Trigonal Na11Ag3Fe2O9 from first principles

The starting structure is that of Na14Mn2O9 (P3), with Mn replaced by Fe, and the Na on one of its sites replaced by Ag.

Method
VASP relaxed the atoms and the lattice in PBE+U, with PBE PAW potentials (O, Na_pv, Fe_pv, Ag), a 520 eV cutoff, Gaussian smearing of 0.05 eV, U = 5.3 eV on Fe d and 4×4×3 k-points along the computed cell's own vectors. r2SCAN was run once at that geometry, with no U, from the same starting spins. The spins are collinear and spin–orbit coupling is left out, so no moment has an orbital part. An atom's moment is the part within a sphere round it, so the atoms' moments needn't add up to the cell's. In a test, such moments on V to Ni lay typically 0.2 to 0.4 μB from measured ordered moments. In a test, a search of spin orders like the one below ended with antiparallel spins for three in four known antiferromagnets, and with parallel ones for seven in eight ferromagnets.

Computing times, on virtual CPUs of a shared Intel Xeon server
Method | k-points | Work | Runs | Total CPU time
PBE+U (VASP) | 4×4×3 | 1 cell of 25 atoms, relaxed | 21 | 7.8 h
r2SCAN (VASP) | 4×4×3 | 1 cell of 25 atoms, fixed geometry | 1 | 62 min
A total includes any relaxation, mostly from another method's geometry, and further runs for band edges, spin states, other properties or references, whose cells and meshes can differ.

The atoms moved far, or the cell changed much in shape, as it relaxed. So its bonds may not be those of the starting structure. The PBE+U formation energy is against the pure elements, each relaxed by the same method but with no U on Fe. It includes the fitted corrections of Wang et al. (2021) that the Materials Project uses: −0.687 eV for each O and −2.256 eV for each Fe. In a test on known compounds, such values lay typically 0.05 eV per atom from measured enthalpies, and over 0.18 in one case of ten. It doesn't show whether the crystal is stable against other compounds.

Results
Net spin moment of the 25-atom cell: PBE+U gives 10.00 μB, r2SCAN gives 10.01 μB
Formation energy: PBE+U gives −1.298 eV/atom
Volume: PBE+U gives 17.44 Å³ per atom

In PBE+U the state given has parallel spins, and a gap at the computed k-points. Its spins started with sizes of 5 μB on Fe. The crystal was first relaxed from a start with parallel spins, and one other pattern of signs was then tried at that geometry. The first state is the one given. The other had antiparallel spins that cancel, and lay within 1 meV per atom of Fe of it, above or below. So small a difference leaves the true order open. The relaxation kept the symmetry of the atoms and their starting spins. Any distortions of under 0.02 Å were then averaged out.

Structure
The crystal is trigonal (P3). Its 25-atom cell in extended XYZ format, in Å:
25
Lattice="6.6333 0 0 -3.3166 5.7446 0 0 0 11.4443" pbc="T T T"
O 0 3.83 1.604
O 3.317 1.915 9.663
O 0 0 10.759
O 4.04 3.611 7.139
O 1.486 1.693 7.139
O 4.424 0.441 7.139
O -0.79 2.232 4.242
O 1.779 3.945 4.242
O -0.989 5.313 4.242
Na 0 0 1.568
Na 0 0 8.39
Na -0.728 2.182 6.631
Na 1.791 4.023 6.631
Na -1.063 5.284 6.631
Na 3.961 3.717 4.713
Na 1.434 1.572 4.713
Na 4.555 0.456 4.713
Na 1.34 1.737 10.559
Na 4.459 0.292 10.559
Na 4.151 3.716 10.559
Fe 0 3.83 3.615
Fe 3.317 1.915 7.814
Ag 2.053 2.855 1.837
Ag 3.134 0.351 1.837
Ag 4.763 2.539 1.837

Spin moments in μB, in the same order of atoms:
PBE+U: 0.11 0.17 0.01 0.13 0.13 0.13 0.17 0.17 0.17 0.00 0.00 0.00 0.00 0.00 0.00 0.00 0.00 0.00 0.00 0.00 4.14 4.17 0.01 0.01 0.01
r2SCAN: 0.15 0.23 0.00 0.17 0.17 0.17 0.22 0.22 0.22 0.00 0.00 0.00 0.00 0.00 0.00 0.00 0.00 0.00 0.00 0.00 3.90 3.96 0.01 0.01 0.01